Relaxed structures: U3Sb4

The amount of Ge in U3Sb4 was varied, by putting it in place of one Sb atom in cells of 56, 28 and 14 atoms. In each cell the atoms and the lattice relaxed.

U3Sb4 (I-43d), spin-polarized, relaxed in LDA+U (VASP):
{"group": "I-43d", "cell": {"a": 9.16}, "sites": [["Sb", "16c", 0.08, 0.08, 0.08], ["U", "12a", 0, 0.25, 0.375]]}

U3Sb4 (I-43d), spin-polarized, relaxed in TM (VASP):
{"group": "I-43d", "cell": {"a": 9.017}, "sites": [["Sb", "16c", 0.0808, 0.0808, 0.0808], ["U", "12a", 0, 0.25, 0.375]]}

U3Sb4 (I-43d), spin-polarized, relaxed in MS0 (VASP):
{"group": "I-43d", "cell": {"a": 9.01}, "sites": [["Sb", "16c", 0.0805, 0.4195, 0.5805], ["U", "12b", 0, 0.25, 0.875]]}

Ge substituting for Sb in U3Sb4 (I-43d), 3.12% Ge, spin-polarized, relaxed in PBEsol (our DFT code):
{"group": "R3", "cell": {"a": 12.636, "c": 30.934}, "sites": [["Ge", "3a", 0, 0, 0.7093], ["Sb", "3a", 0, 0, 0.0855], ["Sb", "3a", 0, 0, 0.2099], ["Sb", "3a", 0, 0, 0.335], ["Sb", "3a", 0, 0, 0.4603], ["Sb", "3a", 0, 0, 0.5849], ["Sb", "3a", 0, 0, 0.8358], ["Sb", "3a", 0, 0, 0.9603], ["Sb", "9b", 0.1108, 0.725, 0.0966], ["Sb", "9b", 0.1115, 0.3862, 0.9718], ["Sb", "9b", 0.1123, 0.7289, 0.8451], ["Sb", "9b", 0.1136, 0.3865, 0.4718], ["Sb", "9b", 0.1136, 0.7281, 0.3466], ["Sb", "9b", 0.114, 0.7288, 0.597], ["Sb", "9b", 0.114, 0.3867, 0.7219], ["Sb", "9b", 0.1144, 0.3874, 0.2224], ["U", "9b", 0.0398, 0.8401, 0.7684], ["U", "9b", 0.04, 0.8321, 0.2704], ["U", "9b", 0.0404, 0.2077, 0.396], ["U", "9b", 0.0408, 0.2029, 0.6477], ["U", "9b", 0.042, 0.8334, 0.0209], ["U", "9b", 0.0421, 0.8333, 0.5208], ["U", "9b", 0.0421, 0.2091, 0.1462], ["U", "9b", 0.0422, 0.2089, 0.8961]]}

Ge substituting for Sb in U3Sb4 (I-43d), 6.25% Ge, spin-polarized, relaxed in PBEsol (our DFT code):
{"group": "R3", "cell": {"a": 12.613, "c": 15.421}, "sites": [["Ge", "3a", 0, 0, 0.5817], ["Sb", "3a", 0, 0, 0.0791], ["Sb", "3a", 0, 0, 0.3289], ["Sb", "3a", 0, 0, 0.8293], ["Sb", "9b", 0.111, 0.3843, 0.8061], ["Sb", "9b", 0.1116, 0.7254, 0.0561], ["Sb", "9b", 0.1122, 0.382, 0.31], ["Sb", "9b", 0.1149, 0.7271, 0.5544], ["U", "9b", 0.0381, 0.1994, 0.4643], ["U", "9b", 0.0408, 0.8327, 0.2074], ["U", "9b", 0.0413, 0.8377, 0.7035], ["U", "9b", 0.0423, 0.2088, 0.9584]]}

Ge substituting for Sb in U3Sb4 (I-43d), 12.5% Ge, spin-polarized, relaxed in PBEsol (our DFT code):
{"group": "R3", "cell": {"a": 12.567, "c": 7.66}, "sites": [["Ge", "3a", 0, 0, 0.3372], ["Sb", "3a", 0, 0, 0.8426], ["Sb", "9b", 0.1094, 0.7296, 0.8809], ["Sb", "9b", 0.1129, 0.3879, 0.3931], ["U", "9b", 0.0387, 0.8389, 0.5709], ["U", "9b", 0.0404, 0.2033, 0.0951]]}

Ge substituting for Sb in U3Sb4 (I-43d), 12.5% Ge, spin-polarized, relaxed in MS0 (VASP):
{"group": "R3", "cell": {"a": 12.851, "c": 7.675}, "sites": [["Ge", "3a", 0, 0, 0.3367], ["Sb", "3a", 0, 0, 0.8498], ["Sb", "9b", 0.1067, 0.727, 0.8776], ["Sb", "9b", 0.1134, 0.3891, 0.3937], ["U", "9b", 0.0372, 0.8406, 0.57], ["U", "9b", 0.0389, 0.2057, 0.0965]]}
